Relaxed structures: In2GaAlN4

In In2GaAlN4, every Al atom was replaced by Sc, As or Y. Each began in the structure of In2GaAlN4, and the atoms and the lattice relaxed within its symmetry.

In2GaScN4 (I-4), relaxed in PBEsol (VASP):
{"group": "I-4", "cell": {"a": 4.821, "c": 9.675}, "sites": [["Ga", "2a", 0, 0, 0], ["In", "2b", 0, 0, 0.5], ["In", "2d", 0, 0.5, 0.75], ["N", "8g", 0.2249, 0.2382, 0.1204], ["Sc", "2c", 0, 0.5, 0.25]]}

In2GaScN4 (I-4), held on the lattice of In2GaAlN4, relaxed in PBEsol (VASP):
{"group": "I-4", "cell": {"a": 4.732, "c": 9.28}, "sites": [["Ga", "2a", 0, 0, 0], ["In", "2b", 0, 0, 0.5], ["In", "2d", 0, 0.5, 0.75], ["N", "8g", 0.2253, 0.2378, 0.1201], ["Sc", "2c", 0, 0.5, 0.25]]}
